Mg2AgGaSeS3 (Cm)

This crystal was derived from Mg2AgGaS4 (I-42m) by replacing 25% of the S by Se in an ordered pattern.

How was it computed?
Structure relaxed by HSE06 in the program VASP. Relaxed separately: r2SCAN (VASP) and the machine-learned potential SevenNet-l3i5.

Computing times, on virtual CPUs of a shared Intel Xeon server
Method | k-points | One run
HSE06 (VASP) | 2×2×2 | 5.3 min on 1 CPU
r2SCAN (VASP) | 6×6×6 | 4.8 min on 2 CPUs
TASK (VASP) | 6×6×6 | 6.5 min on 1 CPU
SevenNet-l3i5 | n/a | under 1 s on 1 CPU
One run is the wall time to compute the 8-atom cell from scratch, at fixed geometry with those k-points, plus any analysis of its bands, orbitals and charges, which differs between methods. Semilocal runs correct the energies, forces and stresses of HSE06 (VASP) for a coarse k-mesh, and a single run's time leaves them out.

The formation energy's elemental references include the S8 molecule. Optical values are for the mean permittivity over polarisations, from direct transitions, broadened by 0.1 eV or more, and lack excitons, local fields and phonons. They have a k-mesh of their own (10×10×10), which can leave them a few per cent off. For HSE06 they come from its own bands, often on a coarser mesh. The onset of absorption is not the band gap. In tests on known crystals, it was typically 23% too low in PBEsol and 8% too low in r2SCAN, but 9% too high with the hybrid HSE06. In tests on transparent crystals, the index at 589 nm was typically 11% too high in PBEsol and 6% too high in r2SCAN, and 3 or 4% off with the hybrid HSE06. The HSE06 k-mesh is coarse, which can put its gap about 0.1 eV off.

Where are the atoms?
Monoclinic, Cm (No. 8), with a = 8.213 Å, b = 8.207 Å, c = 6.798 Å, β = 126.6°
Mg 4b (0.004, 0.258, 0.509)
Se 2a (0.856, 0, 0.247)
S 4b (0.374, 0.227, 0.752), 2a (0.393, 0, 0.248)
Ga 2a (0.492, 0, 0.997)
Ag 2a (0.004, 0, 0.987)

Mg has 3 S at 2.45 and 1 Se at 2.56 Å; Ga has 3 S at 2.28 to 2.29 and 1 Se at 2.40 Å; Ag has 3 S at 2.57 to 2.59 and 1 Se at 2.68 Å.

What is known of its stability?
At 0 K, PBEsol in the program VASP finds no imaginary vibration at the zone centre. Its HSE06 energy of mixing from Mg2AgGaS4 and Mg2AgGaSe4 in the I-42m structure is +4 meV/atom.

What does the calculation predict?
Property | HSE06 | r2SCAN | SevenNet-l3i5
Band gap (eV) | 3.08 | 2.43 | n/a
Formation energy (eV/atom) | −1.068 | −1.110 | −0.933
Volume per atom (Å³) | 22.99 | 22.86 | 23.46
Onset of strong absorption (10 per μm), in eV | 4.14 | 3.44 | n/a
Reflectance at 589 nm (%) | 14.8 | 17.5 | n/a
Refractive index at 589 nm | 2.25 | 2.44 | n/a

In HSE06 the gap is nearly direct.